Relaxed structures: B3N2P

In B3N2P, every P atom was replaced by As or Sb. Each began in the structure of B3N2P, and the atoms and the lattice relaxed within its symmetry.

B3N2P (Cm), relaxed in rev-vdW-DF2 (VASP):
{"group": "Cm", "cell": {"a": 4.671, "b": 8.183, "c": 3.284, "beta": 112.67}, "sites": [["B", "2a", 0.169, 0.5, 0.1263], ["B", "4b", 0.1862, 0.1893, 0.9911], ["N", "4b", 0.009, 0.3292, 0.0407], ["P", "2a", 0.4378, 0.5, 0.802]]}

B3N2As (Cm), held on the lattice of B3N2P, relaxed in rev-vdW-DF2 (VASP):
{"group": "Cm", "cell": {"a": 4.671, "b": 8.183, "c": 3.284, "beta": 112.67}, "sites": [["As", "2a", 0.4361, 0.5, 0.7873], ["B", "2a", 0.1579, 0.5, 0.117], ["B", "4b", 0.1921, 0.1935, 0.9987], ["N", "4b", 0.0096, 0.3292, 0.0451]]}
